Relaxed structures: Ga5As4Sb

In Ga5As4Sb, every As atom was replaced by N or P. Each began in the structure of Ga5As4Sb, and the atoms and the lattice relaxed within its symmetry.

Ga5As4Sb (I-4m2), relaxed in r2SCAN0 (our DFT code):
{"group": "I-4m2", "cell": {"a": 4.051, "c": 28.667}, "sites": [["As", "4e", 0, 0, 0.2015], ["As", "4e", 0, 0, 0.3956], ["Ga", "2c", 0, 0.5, 0.25], ["Ga", "4f", 0, 0.5, 0.0558], ["Ga", "4f", 0, 0.5, 0.653], ["Sb", "2a", 0, 0, 0]]}

Ga5As4Sb (I-4m2), relaxed in optB88-vdW (SIESTA):
{"group": "I-4m2", "cell": {"a": 4.165, "c": 29.308}, "sites": [["As", "4e", 0, 0, 0.2015], ["As", "4e", 0, 0, 0.3957], ["Ga", "2c", 0, 0.5, 0.25], ["Ga", "4f", 0, 0.5, 0.0557], ["Ga", "4f", 0, 0.5, 0.653], ["Sb", "2a", 0, 0, 0]]}

Ga5N4Sb (I-4m2), unstable to distortion according to a learned potential, relaxed in r2SCAN (our DFT code):
{"group": "I-4m2", "cell": {"a": 3.151, "c": 29.093}, "sites": [["Ga", "2c", 0, 0.5, 0.25], ["Ga", "4f", 0, 0.5, 0.0924], ["Ga", "4f", 0, 0.5, 0.672], ["N", "4e", 0, 0, 0.211], ["N", "4e", 0, 0, 0.3669], ["Sb", "2a", 0, 0, 0]]}

Ga5N4Sb (I-4m2), unstable to distortion according to a learned potential, relaxed in PBEsol (our DFT code):
{"group": "I-4m2", "cell": {"a": 3.152, "c": 28.862}, "sites": [["Ga", "2c", 0, 0.5, 0.25], ["Ga", "4f", 0, 0.5, 0.0911], ["Ga", "4f", 0, 0.5, 0.6713], ["N", "4e", 0, 0, 0.2107], ["N", "4e", 0, 0, 0.3679], ["Sb", "2a", 0, 0, 0]]}

Ga5N4Sb (I-4m2), unstable to distortion according to a learned potential, relaxed in HSE06 (our DFT code):
{"group": "I-4m2", "cell": {"a": 3.15, "c": 29.098}, "sites": [["Ga", "2c", 0, 0.5, 0.25], ["Ga", "4f", 0, 0.5, 0.0923], ["Ga", "4f", 0, 0.5, 0.6719], ["N", "4e", 0, 0, 0.211], ["N", "4e", 0, 0, 0.3671], ["Sb", "2a", 0, 0, 0]]}

Ga5N4Sb (I-4m2), unstable to distortion according to a learned potential, relaxed in optB88-vdW (SIESTA):
{"group": "I-4m2", "cell": {"a": 3.211, "c": 29.394}, "sites": [["Ga", "2c", 0, 0.5, 0.25], ["Ga", "4f", 0, 0.5, 0.0915], ["Ga", "4f", 0, 0.5, 0.6719], ["N", "4e", 0, 0, 0.211], ["N", "4e", 0, 0, 0.3671], ["Sb", "2a", 0, 0, 0]]}

Ga5P4Sb (I-4m2), relaxed in r2SCAN0 (our DFT code):
{"group": "I-4m2", "cell": {"a": 3.933, "c": 27.852}, "sites": [["Ga", "2c", 0, 0.5, 0.25], ["Ga", "4f", 0, 0.5, 0.0588], ["Ga", "4f", 0, 0.5, 0.6544], ["P", "4e", 0, 0, 0.2022], ["P", "4e", 0, 0, 0.3935], ["Sb", "2a", 0, 0, 0]]}

Ga5P4Sb (I-4m2), relaxed in HSE06 (our DFT code):
{"group": "I-4m2", "cell": {"a": 3.96, "c": 27.978}, "sites": [["Ga", "2c", 0, 0.5, 0.25], ["Ga", "4f", 0, 0.5, 0.0589], ["Ga", "4f", 0, 0.5, 0.6545], ["P", "4e", 0, 0, 0.2022], ["P", "4e", 0, 0, 0.3934], ["Sb", "2a", 0, 0, 0]]}

Ga5P4Sb (I-4m2), relaxed in optB88-vdW (SIESTA):
{"group": "I-4m2", "cell": {"a": 4.021, "c": 28.413}, "sites": [["Ga", "2c", 0, 0.5, 0.25], ["Ga", "4f", 0, 0.5, 0.0588], ["Ga", "4f", 0, 0.5, 0.6545], ["P", "4e", 0, 0, 0.2023], ["P", "4e", 0, 0, 0.3933], ["Sb", "2a", 0, 0, 0]]}

Ga5P4Sb (I-4m2), held on the lattice of Ga5As4Sb, relaxed in r2SCAN (our DFT code):
{"group": "I-4m2", "cell": {"a": 4.079, "c": 28.743}, "sites": [["Ga", "2c", 0, 0.5, 0.25], ["Ga", "4f", 0, 0.5, 0.0587], ["Ga", "4f", 0, 0.5, 0.6545], ["P", "4e", 0, 0, 0.2022], ["P", "4e", 0, 0, 0.3934], ["Sb", "2a", 0, 0, 0]]}

Ga5P4Sb (I-4m2), held on the lattice of Ga5As4Sb, relaxed in PBEsol (our DFT code):
{"group": "I-4m2", "cell": {"a": 4.074, "c": 28.664}, "sites": [["Ga", "2c", 0, 0.5, 0.25], ["Ga", "4f", 0, 0.5, 0.0588], ["Ga", "4f", 0, 0.5, 0.6545], ["P", "4e", 0, 0, 0.2022], ["P", "4e", 0, 0, 0.3934], ["Sb", "2a", 0, 0, 0]]}

Ga5P4Sb (I-4m2), held on the lattice of Ga5As4Sb, relaxed in HSE06 (our DFT code):
{"group": "I-4m2", "cell": {"a": 4.088, "c": 28.822}, "sites": [["Ga", "2c", 0, 0.5, 0.25], ["Ga", "4f", 0, 0.5, 0.0586], ["Ga", "4f", 0, 0.5, 0.6544], ["P", "4e", 0, 0, 0.2022], ["P", "4e", 0, 0, 0.3935], ["Sb", "2a", 0, 0, 0]]}

Ga5P4Sb (I-4m2), held on the lattice of Ga5As4Sb, relaxed in optB88-vdW (SIESTA):
{"group": "I-4m2", "cell": {"a": 4.166, "c": 29.311}, "sites": [["Ga", "2c", 0, 0.5, 0.25], ["Ga", "4f", 0, 0.5, 0.0586], ["Ga", "4f", 0, 0.5, 0.6546], ["P", "4e", 0, 0, 0.2023], ["P", "4e", 0, 0, 0.3934], ["Sb", "2a", 0, 0, 0]]}
